Relaxed structures: Li2S

Biaxial strain was applied to Li2S in the (111) plane. Positive strain is tensile. The atoms and the rest of the lattice relaxed, so that the only stress is the imposed one.

Li2S (Fm-3m), -2.4% biaxial strain in the (111) plane, relaxed in PBEsol (Quantum ESPRESSO):
{"group": "R-3m", "cell": {"a": 3.903, "c": 9.901}, "sites": [["Li", "6c", 0, 0, 0.2485], ["S", "3a", 0, 0, 0]]}

Li2S (Fm-3m), -2.4% biaxial strain in the (111) plane, relaxed in AM05 (ABINIT):
{"group": "R-3m", "cell": {"a": 3.928, "c": 9.963}, "sites": [["Li", "6c", 0, 0, 0.2486], ["S", "3a", 0, 0, 0]]}

Li2S (Fm-3m), -1.2% biaxial strain in the (111) plane, relaxed in PBEsol (Quantum ESPRESSO):
{"group": "R-3m", "cell": {"a": 3.951, "c": 9.847}, "sites": [["Li", "6c", 0, 0, 0.2493], ["S", "3a", 0, 0, 0]]}

Li2S (Fm-3m), -1.2% biaxial strain in the (111) plane, relaxed in AM05 (ABINIT):
{"group": "R-3m", "cell": {"a": 3.976, "c": 9.908}, "sites": [["Li", "6c", 0, 0, 0.2494], ["S", "3a", 0, 0, 0]]}

Li2S (Fm-3m), +1.2% biaxial strain in the (111) plane, relaxed in PBEsol (Quantum ESPRESSO):
{"group": "R-3m", "cell": {"a": 4.047, "c": 9.744}, "sites": [["Li", "6c", 0, 0, 0.2507], ["S", "3a", 0, 0, 0]]}

Li2S (Fm-3m), +1.2% biaxial strain in the (111) plane, relaxed in AM05 (ABINIT):
{"group": "R-3m", "cell": {"a": 4.072, "c": 9.807}, "sites": [["Li", "6c", 0, 0, 0.2506], ["S", "3a", 0, 0, 0]]}

Li2S (Fm-3m), +2.4% biaxial strain in the (111) plane, relaxed in PBEsol (Quantum ESPRESSO):
{"group": "R-3m", "cell": {"a": 4.095, "c": 9.695}, "sites": [["Li", "6c", 0, 0, 0.2514], ["S", "3a", 0, 0, 0]]}

Li2S (Fm-3m), +2.4% biaxial strain in the (111) plane, relaxed in AM05 (ABINIT):
{"group": "R-3m", "cell": {"a": 4.121, "c": 9.758}, "sites": [["Li", "6c", 0, 0, 0.2512], ["S", "3a", 0, 0, 0]]}

Li2S (Fm-3m), +2.4% biaxial strain in the (111) plane, other dimensions held, relaxed in PBEsol (Quantum ESPRESSO):
{"group": "R-3m", "cell": {"a": 4.095, "c": 9.795}, "sites": [["Li", "6c", 0, 0, 0.2508], ["S", "3a", 0, 0, 0]]}

Li2S (Fm-3m), +2.4% biaxial strain in the (111) plane, other dimensions held, relaxed in AM05 (ABINIT):
{"group": "R-3m", "cell": {"a": 4.121, "c": 9.857}, "sites": [["Li", "6c", 0, 0, 0.2507], ["S", "3a", 0, 0, 0]]}
